Relaxed structures: In7Sn3

In In7Sn3, every In atom was replaced by Al, Tl or Pb. Each began in the structure of In7Sn3, and the atoms and the lattice relaxed within its symmetry.

In7Sn3 (C2/m), relaxed in BEEF-vdW (VASP):
{"group": "C2/m", "cell": {"a": 16.947, "b": 5.001, "c": 6.886, "beta": 97.81}, "sites": [["In", "2a", 0, 0, 0], ["In", "4i", 0.0987, 0.5, 0.7992], ["In", "4i", 0.0998, 0.5, 0.2961], ["In", "4i", 0.1993, 0, 0.5974], ["Sn", "2c", 0, 0, 0.5], ["Sn", "4i", 0.205, 0, 0.1019]]}

In7Sn3 (C2/m), relaxed in r2SCAN (our DFT code):
{"group": "C2/m", "cell": {"a": 16.341, "b": 4.898, "c": 6.724, "beta": 96.05}, "sites": [["In", "2a", 0, 0, 0], ["In", "4i", 0.0975, 0.5, 0.7979], ["In", "4i", 0.0993, 0.5, 0.2923], ["In", "4i", 0.1995, 0, 0.5993], ["Sn", "2c", 0, 0, 0.5], ["Sn", "4i", 0.2074, 0, 0.1137]]}

In7Sn3 (C2/m), relaxed in HSE06 (our DFT code):
{"group": "C2/m", "cell": {"a": 16.426, "b": 4.907, "c": 6.738, "beta": 96.73}, "sites": [["In", "2a", 0, 0, 0], ["In", "4i", 0.0984, 0.5, 0.7996], ["In", "4i", 0.0997, 0.5, 0.2956], ["In", "4i", 0.1995, 0, 0.598], ["Sn", "2c", 0, 0, 0.5], ["Sn", "4i", 0.2052, 0, 0.1059]]}

In7Sn3 (C2/m), relaxed in HSEsol (our DFT code):
{"group": "C2/m", "cell": {"a": 16.312, "b": 4.86, "c": 6.5, "beta": 92.76}, "sites": [["In", "2a", 0, 0, 0], ["In", "4i", 0.0994, 0.5, 0.8011], ["In", "4i", 0.0996, 0.5, 0.3], ["In", "4i", 0.1995, 0, 0.5978], ["Sn", "2c", 0, 0, 0.5], ["Sn", "4i", 0.2016, 0, 0.101]]}

Al7Sn3 (C2/m), relaxed in r2SCAN (our DFT code):
{"group": "C2/m", "cell": {"a": 15.608, "b": 4.096, "c": 6.286, "beta": 103.84}, "sites": [["Al", "2a", 0, 0, 0], ["Al", "4i", 0.0938, 0.5, 0.8049], ["Al", "4i", 0.0993, 0.5, 0.3083], ["Al", "4i", 0.1991, 0, 0.5918], ["Sn", "2c", 0, 0, 0.5], ["Sn", "4i", 0.1935, 0, 0.1107]]}

Al7Sn3 (C2/m), relaxed in HSE06 (our DFT code):
{"group": "C2/m", "cell": {"a": 15.751, "b": 4.106, "c": 6.349, "beta": 104.36}, "sites": [["Al", "2a", 0, 0, 0], ["Al", "4i", 0.0942, 0.5, 0.8069], ["Al", "4i", 0.0984, 0.5, 0.3063], ["Al", "4i", 0.1981, 0, 0.5911], ["Sn", "2c", 0, 0, 0.5], ["Sn", "4i", 0.1949, 0, 0.1136]]}

Al7Sn3 (C2/m), relaxed in HSEsol (our DFT code):
{"group": "C2/m", "cell": {"a": 15.623, "b": 4.077, "c": 6.295, "beta": 103.93}, "sites": [["Al", "2a", 0, 0, 0], ["Al", "4i", 0.0952, 0.5, 0.8043], ["Al", "4i", 0.0985, 0.5, 0.307], ["Al", "4i", 0.1987, 0, 0.5929], ["Sn", "2c", 0, 0, 0.5], ["Sn", "4i", 0.1942, 0, 0.1122]]}

Tl7Sn3 (C2/m), unstable to distortion according to a learned potential, relaxed in r2SCAN (our DFT code):
{"group": "C2/m", "cell": {"a": 17.235, "b": 4.914, "c": 7.046, "beta": 97.22}, "sites": [["Sn", "2c", 0, 0, 0.5], ["Sn", "4i", 0.2106, 0, 0.0869], ["Tl", "2a", 0, 0, 0], ["Tl", "4i", 0.0977, 0.5, 0.7967], ["Tl", "4i", 0.1, 0.5, 0.2966], ["Tl", "4i", 0.1981, 0, 0.5929]]}

Tl7Sn3 (C2/m), unstable to distortion according to a learned potential, relaxed in HSE06 (our DFT code):
{"group": "C2/m", "cell": {"a": 17.214, "b": 4.92, "c": 7.009, "beta": 97.51}, "sites": [["Sn", "2c", 0, 0, 0.5], ["Sn", "4i", 0.2092, 0, 0.0886], ["Tl", "2a", 0, 0, 0], ["Tl", "4i", 0.0983, 0.5, 0.7962], ["Tl", "4i", 0.1003, 0.5, 0.2953], ["Tl", "4i", 0.1985, 0, 0.5941]]}

Tl7Sn3 (C2/m), unstable to distortion according to a learned potential, relaxed in HSEsol (our DFT code):
{"group": "C2/m", "cell": {"a": 16.812, "b": 4.873, "c": 6.855, "beta": 96.63}, "sites": [["Sn", "2c", 0, 0, 0.5], ["Sn", "4i", 0.2073, 0, 0.0904], ["Tl", "2a", 0, 0, 0], ["Tl", "4i", 0.0986, 0.5, 0.7973], ["Tl", "4i", 0.1001, 0.5, 0.2959], ["Tl", "4i", 0.1987, 0, 0.5936]]}

Pb7Sn3 (C2/m), relaxed in BEEF-vdW (VASP):
{"group": "C2/m", "cell": {"a": 18.007, "b": 5.073, "c": 7.135, "beta": 101.47}, "sites": [["Pb", "2a", 0, 0, 0], ["Pb", "4i", 0.1006, 0.5, 0.301], ["Pb", "4i", 0.1016, 0.5, 0.8006], ["Pb", "4i", 0.2007, 0, 0.6047], ["Sn", "2c", 0, 0, 0.5], ["Sn", "4i", 0.2016, 0, 0.0951]]}

Pb7Sn3 (C2/m), relaxed in r2SCAN (our DFT code):
{"group": "C2/m", "cell": {"a": 17.631, "b": 5.002, "c": 6.983, "beta": 102.14}, "sites": [["Pb", "2a", 0, 0, 0], ["Pb", "4i", 0.1006, 0.5, 0.302], ["Pb", "4i", 0.1015, 0.5, 0.8], ["Pb", "4i", 0.2012, 0, 0.6067], ["Sn", "2c", 0, 0, 0.5], ["Sn", "4i", 0.2016, 0, 0.0932]]}

Pb7Sn3 (C2/m), relaxed in HSE06 (our DFT code):
{"group": "C2/m", "cell": {"a": 17.581, "b": 4.994, "c": 6.965, "beta": 101.98}, "sites": [["Pb", "2a", 0, 0, 0], ["Pb", "4i", 0.1006, 0.5, 0.3009], ["Pb", "4i", 0.1016, 0.5, 0.8003], ["Pb", "4i", 0.2007, 0, 0.6044], ["Sn", "2c", 0, 0, 0.5], ["Sn", "4i", 0.2014, 0, 0.0952]]}

Pb7Sn3 (C2/m), relaxed in HSEsol (our DFT code):
{"group": "C2/m", "cell": {"a": 17.367, "b": 4.943, "c": 6.869, "beta": 102.21}, "sites": [["Pb", "2a", 0, 0, 0], ["Pb", "4i", 0.1005, 0.5, 0.3007], ["Pb", "4i", 0.1015, 0.5, 0.8005], ["Pb", "4i", 0.2005, 0, 0.6038], ["Sn", "2c", 0, 0, 0.5], ["Sn", "4i", 0.2011, 0, 0.0959]]}

Pb7Sn3 (C2/m), held on the lattice of In7Sn3, relaxed in PBEsol (our DFT code):
{"group": "C2/m", "cell": {"a": 16.231, "b": 4.859, "c": 6.621, "beta": 96.44}, "sites": [["Pb", "2a", 0, 0, 0], ["Pb", "4i", 0.1005, 0.5, 0.2994], ["Pb", "4i", 0.1017, 0.5, 0.8009], ["Pb", "4i", 0.1986, 0, 0.5954], ["Sn", "2c", 0, 0, 0.5], ["Sn", "4i", 0.2012, 0, 0.092]]}

Pb7Sn3 (C2/m), held on the lattice of In7Sn3, relaxed in r2SCAN (our DFT code):
{"group": "C2/m", "cell": {"a": 16.34, "b": 4.897, "c": 6.725, "beta": 96.05}, "sites": [["Pb", "2a", 0, 0, 0], ["Pb", "4i", 0.1006, 0.5, 0.3003], ["Pb", "4i", 0.1026, 0.5, 0.8023], ["Pb", "4i", 0.1976, 0, 0.5887], ["Sn", "2c", 0, 0, 0.5], ["Sn", "4i", 0.2011, 0, 0.0844]]}

Pb7Sn3 (C2/m), held on the lattice of In7Sn3, relaxed in HSE06 (our DFT code):
{"group": "C2/m", "cell": {"a": 16.427, "b": 4.906, "c": 6.737, "beta": 96.7}, "sites": [["Pb", "2a", 0, 0, 0], ["Pb", "4i", 0.1006, 0.5, 0.3001], ["Pb", "4i", 0.1021, 0.5, 0.8019], ["Pb", "4i", 0.1982, 0, 0.5935], ["Sn", "2c", 0, 0, 0.5], ["Sn", "4i", 0.2011, 0, 0.0893]]}

Pb7Sn3 (C2/m), held on the lattice of In7Sn3, relaxed in HSEsol (our DFT code):
{"group": "C2/m", "cell": {"a": 16.143, "b": 4.858, "c": 6.612, "beta": 95.3}, "sites": [["Pb", "2a", 0, 0, 0], ["Pb", "4i", 0.1006, 0.5, 0.2996], ["Pb", "4i", 0.102, 0.5, 0.8013], ["Pb", "4i", 0.198, 0, 0.5912], ["Sn", "2c", 0, 0, 0.5], ["Sn", "4i", 0.2013, 0, 0.0878]]}
